Relaxed structures: AgAlClBr3

In AgAlClBr3, every Cl atom was replaced by H, F or I. Each began in the structure of AgAlClBr3, and the atoms and the lattice relaxed within its symmetry.

AgAlClBr3 (P1), relaxed in PBEsol (GPAW):
6
Lattice="-5.902 -0.0661 0.0204 0.0572 5.978 0.0174 2.8216 -2.9925 -5.299" pbc="T T T"
Ag 2.776 -2.952 -5.236
Br -1.584 -1.343 -3.859
Br 1.384 1.211 -3.945
Al -3.043 -0.058 -2.588
Br -1.779 1.462 -1.366
Cl -4.15 4.618 -1.3

AgAlClBr3 (P1), relaxed in HSE06 (VASP):
6
Lattice="-6.2197 -0.0529 0.0204 0.0427 6.3358 0.0233 2.9824 -3.1852 -5.3683" pbc="T T T"
Ag 2.911 -3.136 -5.285
Br 1.592 1.23 -3.993
Br -1.806 -1.397 -3.889
Al -3.203 -0.053 -2.622
Br -1.886 1.42 -1.418
Cl -4.357 5.052 -1.314

AgAlHBr3 (P1), relaxed in PBEsol (GPAW):
6
Lattice="-5.6521 0.0056 -0.1079 -0.024 6.2754 0.0936 2.6269 -3.2362 -4.7689" pbc="T T T"
Br 1.267 1.226 -3.671
Br -1.775 -1.583 -3.322
Al -3.157 -0.039 -2.258
Br -1.73 1.434 -1.142
H -4.089 5.269 -1.116
Ag -5.358 -0.102 -0.467

AgAlHBr3 (P1), relaxed in HSE06 (VASP):
6
Lattice="-5.9566 -0.0522 -0.1527 0.04 6.6511 0.0577 2.7004 -3.3736 -4.864" pbc="T T T"
Br 1.501 1.197 -3.82
Br -1.995 -1.742 -3.329
Al -3.286 -0.07 -2.38
H -4.33 -0.787 -1.347
Br -1.854 1.374 -1.265
Ag -5.738 -0.127 -0.377

AgAlFBr3 (P1), relaxed in PBEsol (GPAW):
6
Lattice="-5.4172 -0.3406 0.037 0.3374 6.4057 -0.0317 2.462 -3.0427 -5.123" pbc="T T T"
Ag -2.796 3.057 -4.718
Br 1.374 1.188 -4.222
Br -1.433 -1.842 -3.429
Al -2.825 -0.217 -2.495
F -3.886 -0.943 -1.399
Br -1.521 1.388 -1.448

AgAlIBr3 (P1), relaxed in PBEsol (GPAW):
6
Lattice="-6.1497 0.0717 0.2095 -0.0787 6.0823 -0.0597 3.167 -3.0495 -5.531" pbc="T T T"
Br 1.622 1.334 -4.092
Br -1.612 -1.136 -3.941
Al -3.06 0.118 -2.619
Br -1.793 1.539 -1.282
I -4.505 4.559 -1.278
Ag -0.087 6.074 -0.068

AgAlIBr3 (P1), relaxed in HSE06 (VASP):
6
Lattice="-6.5252 0.055 0.2216 -0.0632 6.3981 -0.0531 3.3586 -3.2037 -5.6039" pbc="T T T"
Br 1.876 1.395 -4.119
Br -1.856 -1.184 -3.964
Al -3.248 0.108 -2.64
Br -1.939 1.468 -1.297
I -4.73 4.914 -1.297
Ag 0.01 -0.009 -0.034
